Relaxed structures: BaAg2GaSn

Films of BaAg2GaSn with (100) faces were cut to different thicknesses. Each has the bulk's composition, and bare surfaces. Indices refer to the conventional cell of the ordered crystal (P4/nmm). The in-plane lattice was held at the bulk's, and all atoms relaxed.

BaAg2GaSn (P4/nmm), relaxed in PBEsol:
{"group": "P4/nmm", "origin": 2, "cell": {"a": 4.737, "c": 10.796}, "sites": [["Ag", "2a", 0.25, 0.75, 0], ["Ag", "2c", 0.25, 0.25, 0.3492], ["Ba", "2c", 0.25, 0.25, 0.7605], ["Ga", "2c", 0.25, 0.25, 0.1064], ["Sn", "2b", 0.25, 0.75, 0.5]]}

BaAg2GaSn (P4/nmm), relaxed in r2SCAN+SOC:
{"group": "P4/nmm", "origin": 2, "cell": {"a": 4.81, "c": 10.862}, "sites": [["Ag", "2a", 0.25, 0.75, 0], ["Ag", "2c", 0.25, 0.25, 0.3486], ["Ba", "2c", 0.25, 0.25, 0.7588], ["Ga", "2c", 0.25, 0.25, 0.1037], ["Sn", "2b", 0.25, 0.75, 0.5]]}

The (100) surface of BaAg2GaSn (P4/nmm), 4.7 Å film, relaxed in r2SCAN:
10
Lattice="4.812 0 0 0 10.8659 0 0 0 15.3655" pbc="T T F"
Ba 2.406 2.631 6.359
Ag 0 10.678 6.43
Sn 0 5.512 6.546
Ga 2.406 9.795 6.665
Ag 2.406 7.221 6.778
Ag 0 3.645 8.587
Ga 0 1.071 8.701
Sn 2.406 5.354 8.82
Ag 2.406 0.188 8.936
Ba 0 8.235 9.007

The (100) surface of BaAg2GaSn (P4/nmm), 4.7 Å film, relaxed in PBEsol:
10
Lattice="4.738 0 0 0 10.7935 0 0 0 15.3655" pbc="T T F"
Ba 2.369 2.67 6.448
Sn 0 5.428 6.497
Ga 2.369 9.585 6.457
Ag 2.369 7.042 6.679
Ag 0 10.6 6.751
Ag 2.369 0.194 8.615
Ag 0 3.752 8.686
Ga 0 1.209 8.908
Sn 2.369 5.365 8.869
Ba 0 8.123 8.917

The (100) surface of BaAg2GaSn (P4/nmm), 7.1 Å film, relaxed in r2SCAN:
15
Lattice="4.812 0 0 0 10.8659 0 0 0 17.731" pbc="T T F"
Ba 2.406 2.703 6.344
Sn 0 5.39 6.251
Ag 2.406 6.918 6.455
Ga 2.406 9.58 6.725
Ag 0 10.736 6.918
Ag 2.406 0.232 8.866
Ga 0 1.557 8.866
Ag 0 4.091 8.866
Sn 2.406 5.442 8.866
Ba 0 8.032 8.866
Ag 0 10.736 10.813
Ga 2.406 9.58 11.006
Ag 2.406 6.918 11.276
Ba 2.406 2.703 11.387
Sn 0 5.39 11.48

The (100) surface of BaAg2GaSn (P4/nmm), 7.1 Å film, relaxed in PBEsol:
15
Lattice="4.738 0 0 0 10.7935 0 0 0 17.731" pbc="T T F"
Sn 0 5.355 6.282
Ba 2.369 2.686 6.405
Ag 2.369 6.865 6.465
Ga 2.369 9.483 6.762
Ag 0 10.654 6.963
Ag 2.369 0.249 8.866
Ga 0 1.574 8.866
Ag 0 4.08 8.866
Sn 2.369 5.435 8.866
Ba 0 7.983 8.866
Ag 0 10.654 10.768
Ga 2.369 9.483 10.969
Ba 2.369 2.686 11.326
Ag 2.369 6.865 11.266
Sn 0 5.355 11.449

The (100) surface of BaAg2GaSn (P4/nmm), 9.5 Å film, relaxed in r2SCAN:
20
Lattice="4.812 0 0 0 10.8659 0 0 0 20.0965" pbc="T T F"
Ba 2.406 2.649 6.392
Ga 2.406 9.888 6.409
Sn 0 5.456 6.527
Ag 2.406 7.271 6.537
Ag 0 10.845 6.607
Sn 2.406 5.466 8.691
Ba 0 8.268 8.841
Ag 2.406 0.097 8.883
Ga 0 1.233 8.907
Ag 0 3.86 8.933
Ag 2.406 7.006 11.164
Ga 2.406 9.633 11.19
Ag 0 10.769 11.213
Ba 2.406 2.598 11.256
Sn 0 5.4 11.406
Ag 2.406 0.021 13.49
Ag 0 3.595 13.559
Sn 2.406 5.41 13.569
Ga 0 0.978 13.688
Ba 0 8.216 13.704

The (100) surface of BaAg2GaSn (P4/nmm), 9.5 Å film, relaxed in PBEsol:
20
Lattice="4.738 0 0 0 10.7935 0 0 0 20.0965" pbc="T T F"
Ba 2.369 2.6 6.501
Sn 0 5.398 6.5
Ag 2.369 7.069 6.545
Ga 2.369 9.676 6.553
Ag 0 10.74 6.764
Sn 2.369 5.394 8.762
Ba 0 8.167 8.832
Ag 2.369 0.086 8.913
Ag 0 3.871 8.909
Ga 0 1.298 8.979
Ga 2.369 9.496 11.117
Ag 2.369 6.922 11.187
Ag 0 10.708 11.184
Ba 2.369 2.627 11.265
Sn 0 5.399 11.334
Ag 2.369 0.054 13.332
Ga 0 1.117 13.544
Ag 0 3.725 13.551
Sn 2.369 5.396 13.597
Ba 0 8.194 13.596

The (100) surface of BaAg2GaSn (P4/nmm), 11.8 Å film, relaxed in r2SCAN:
25
Lattice="4.812 0 0 0 10.8659 0 0 0 22.462" pbc="T T F"
Ba 2.406 2.635 6.317
Sn 0 5.459 6.383
Ag 2.406 7.138 6.542
Ga 2.406 9.779 6.455
Ag 0 10.799 6.615
Sn 2.406 5.402 8.749
Ag 0 3.828 8.761
Ag 2.406 0.026 8.892
Ga 0 1.215 8.865
Ba 0 8.209 8.876
Ba 2.406 2.603 11.231
Sn 0 5.342 11.231
Ag 2.406 6.943 11.231
Ga 2.406 9.63 11.231
Ag 0 10.839 11.231
Ag 2.406 0.026 13.57
Ga 0 1.215 13.597
Ba 0 8.209 13.586
Ag 0 3.828 13.701
Sn 2.406 5.402 13.713
Ag 0 10.799 15.847
Ag 2.406 7.138 15.92
Ga 2.406 9.779 16.007
Ba 2.406 2.635 16.145
Sn 0 5.459 16.079

The (100) surface of BaAg2GaSn (P4/nmm), 11.8 Å film, relaxed in PBEsol:
25
Lattice="4.738 0 0 0 10.7935 0 0 0 22.462" pbc="T T F"
Ba 2.369 2.611 6.431
Sn 0 5.421 6.398
Ag 2.369 7.027 6.562
Ga 2.369 9.641 6.562
Ag 0 10.723 6.764
Ag 0 3.844 8.777
Sn 2.369 5.381 8.801
Ag 2.369 0.039 8.93
Ba 0 8.149 8.903
Ga 0 1.277 8.957
Ba 2.369 2.613 11.231
Sn 0 5.322 11.231
Ag 2.369 6.905 11.231
Ga 2.369 9.536 11.231
Ag 0 10.771 11.231
Ag 2.369 0.039 13.532
Ga 0 1.277 13.505
Ba 0 8.149 13.559
Ag 0 3.844 13.685
Sn 2.369 5.381 13.661
Ag 0 10.723 15.698
Ag 2.369 7.027 15.9
Ga 2.369 9.641 15.9
Ba 2.369 2.611 16.031
Sn 0 5.421 16.064

The (100) surface of BaAg2GaSn (P4/nmm), 11.8 Å film, relaxed in r2SCAN+SOC:
25
Lattice="4.8099 0 0 0 10.8629 0 0 0 22.462" pbc="T T F"
Ba 2.405 2.634 6.32
Sn 0 5.459 6.388
Ag 2.405 7.138 6.548
Ga 2.405 9.778 6.454
Ag 0 10.796 6.619
Ag 0 3.824 8.763
Sn 2.405 5.399 8.752
Ag 2.405 0.025 8.892
Ga 0 1.215 8.868
Ba 0 8.207 8.878
Ba 2.405 2.602 11.231
Sn 0 5.341 11.231
Ag 2.405 6.942 11.231
Ga 2.405 9.626 11.231
Ag 0 10.835 11.231
Ag 2.405 0.025 13.57
Ga 0 1.215 13.594
Ba 0 8.207 13.584
Ag 0 3.824 13.699
Sn 2.405 5.399 13.71
Ag 0 10.796 15.843
Ag 2.405 7.138 15.914
Ga 2.405 9.778 16.008
Ba 2.405 2.634 16.142
Sn 0 5.459 16.074
